Relaxed structures: Mg2Zn3SSe4

In Mg2Zn3SSe4, a fraction x of the Mg atoms was replaced by Cd. Every composition used one cell of 10 atoms with 2 of these sites, and the atoms and the lattice relaxed.

Mg2Zn3SSe4 (Cm), relaxed in CAM-B3LYP (our DFT code):
{"group": "Cm", "cell": {"a": 21.068, "b": 4.058, "c": 5.754, "beta": 105.79}, "sites": [["Mg", "2a", 0.0015, 0, 0.022], ["Mg", "2a", 0.2985, 0.5, 0.7939], ["S", "2a", 0, 0.5, 0.2619], ["Se", "2a", 0.1007, 0, 0.8421], ["Se", "2a", 0.1952, 0.5, 0.4351], ["Se", "2a", 0.3017, 0, 0.063], ["Se", "2a", 0.4025, 0.5, 0.6461], ["Zn", "2a", 0.0965, 0.5, 0.591], ["Zn", "2a", 0.1993, 0, 0.1927], ["Zn", "2a", 0.4041, 0, 0.4022]]}

Mg2Zn3SSe4 (Cm), relaxed in LDA (CP2K):
{"group": "Cm", "cell": {"a": 20.741, "b": 4.008, "c": 5.676, "beta": 105.73}, "sites": [["Mg", "2a", 0.002, 0, 0.0225], ["Mg", "2a", 0.2969, 0.5, 0.7928], ["S", "2a", 0.0002, 0.5, 0.2688], ["Se", "2a", 0.1024, 0, 0.8388], ["Se", "2a", 0.1931, 0.5, 0.4275], ["Se", "2a", 0.3024, 0, 0.07], ["Se", "2a", 0.4024, 0.5, 0.6429], ["Zn", "2a", 0.0962, 0.5, 0.5905], ["Zn", "2a", 0.1994, 0, 0.192], ["Zn", "2a", 0.405, 0, 0.4042]]}

MgCdZn3SSe4 (Cm), relaxed in PBEsol (our DFT code):
{"group": "Cm", "cell": {"a": 20.958, "b": 4.043, "c": 5.761, "beta": 105.84}, "sites": [["Cd", "2a", 0.0021, 0, 0.0186], ["Mg", "2a", 0.2966, 0.5, 0.7934], ["S", "2a", 0.0002, 0.5, 0.2786], ["Se", "2a", 0.1044, 0, 0.8387], ["Se", "2a", 0.1937, 0.5, 0.4284], ["Se", "2a", 0.3021, 0, 0.067], ["Se", "2a", 0.3997, 0.5, 0.6369], ["Zn", "2a", 0.0972, 0.5, 0.5916], ["Zn", "2a", 0.2002, 0, 0.1943], ["Zn", "2a", 0.4037, 0, 0.4025]]}

MgCdZn3SSe4 (Cm), relaxed in r2SCAN (our DFT code):
{"group": "Cm", "cell": {"a": 21.076, "b": 4.067, "c": 5.795, "beta": 105.89}, "sites": [["Cd", "2a", 0.0019, 0, 0.0182], ["Mg", "2a", 0.2968, 0.5, 0.7939], ["S", "2a", 0.0001, 0.5, 0.2803], ["Se", "2a", 0.1046, 0, 0.839], ["Se", "2a", 0.1944, 0.5, 0.4298], ["Se", "2a", 0.3019, 0, 0.064], ["Se", "2a", 0.3991, 0.5, 0.6364], ["Zn", "2a", 0.0977, 0.5, 0.5919], ["Zn", "2a", 0.2004, 0, 0.1945], ["Zn", "2a", 0.4032, 0, 0.402]]}

MgCdZn3SSe4 (Cm), relaxed in CAM-B3LYP (our DFT code):
{"group": "Cm", "cell": {"a": 21.182, "b": 4.084, "c": 5.814, "beta": 105.87}, "sites": [["Cd", "2a", 0.0014, 0, 0.017], ["Mg", "2a", 0.2973, 0.5, 0.7946], ["S", "2a", 0.0001, 0.5, 0.2784], ["Se", "2a", 0.1041, 0, 0.8406], ["Se", "2a", 0.1954, 0.5, 0.4328], ["Se", "2a", 0.3016, 0, 0.0608], ["Se", "2a", 0.3988, 0.5, 0.6372], ["Zn", "2a", 0.098, 0.5, 0.5926], ["Zn", "2a", 0.2004, 0, 0.195], ["Zn", "2a", 0.4028, 0, 0.4011]]}

MgCdZn3SSe4 (Cm), relaxed in LDA (CP2K):
{"group": "Cm", "cell": {"a": 20.815, "b": 4.019, "c": 5.722, "beta": 105.88}, "sites": [["Cd", "2a", 0.0021, 0, 0.0172], ["Mg", "2a", 0.297, 0.5, 0.7938], ["S", "2a", 0.0003, 0.5, 0.2799], ["Se", "2a", 0.1046, 0, 0.8385], ["Se", "2a", 0.1933, 0.5, 0.4278], ["Se", "2a", 0.3019, 0, 0.0685], ["Se", "2a", 0.4, 0.5, 0.635], ["Zn", "2a", 0.0972, 0.5, 0.5925], ["Zn", "2a", 0.1999, 0, 0.1951], ["Zn", "2a", 0.4038, 0, 0.4019]]}

Cd2Zn3SSe4 (Cm), relaxed in PBEsol (our DFT code):
{"group": "Cm", "cell": {"a": 21.07, "b": 4.059, "c": 5.789, "beta": 105.86}, "sites": [["Cd", "2a", 0.0032, 0, 0.0204], ["Cd", "2a", 0.2963, 0.5, 0.7897], ["S", "2a", 0.0003, 0.5, 0.2771], ["Se", "2a", 0.1044, 0, 0.8368], ["Se", "2a", 0.1913, 0.5, 0.4224], ["Se", "2a", 0.3019, 0, 0.0786], ["Se", "2a", 0.4023, 0.5, 0.6365], ["Zn", "2a", 0.0965, 0.5, 0.5915], ["Zn", "2a", 0.1991, 0, 0.1934], ["Zn", "2a", 0.4047, 0, 0.4036]]}

Cd2Zn3SSe4 (Cm), relaxed in r2SCAN (our DFT code):
{"group": "Cm", "cell": {"a": 21.208, "b": 4.085, "c": 5.836, "beta": 105.87}, "sites": [["Cd", "2a", 0.0033, 0, 0.0205], ["Cd", "2a", 0.2962, 0.5, 0.7897], ["S", "2a", 0.0003, 0.5, 0.2784], ["Se", "2a", 0.1046, 0, 0.8363], ["Se", "2a", 0.1912, 0.5, 0.4215], ["Se", "2a", 0.3019, 0, 0.0792], ["Se", "2a", 0.4024, 0.5, 0.6365], ["Zn", "2a", 0.0967, 0.5, 0.5913], ["Zn", "2a", 0.199, 0, 0.1928], ["Zn", "2a", 0.4046, 0, 0.404]]}

Cd2Zn3SSe4 (Cm), relaxed in LDA (CP2K):
{"group": "Cm", "cell": {"a": 20.911, "b": 4.029, "c": 5.748, "beta": 105.87}, "sites": [["Cd", "2a", 0.0031, 0, 0.0184], ["Cd", "2a", 0.2962, 0.5, 0.7899], ["S", "2a", 0.0004, 0.5, 0.2786], ["Se", "2a", 0.1048, 0, 0.8369], ["Se", "2a", 0.1911, 0.5, 0.4222], ["Se", "2a", 0.3019, 0, 0.0793], ["Se", "2a", 0.4022, 0.5, 0.6354], ["Zn", "2a", 0.0965, 0.5, 0.5919], ["Zn", "2a", 0.1991, 0, 0.1941], ["Zn", "2a", 0.4047, 0, 0.4032]]}
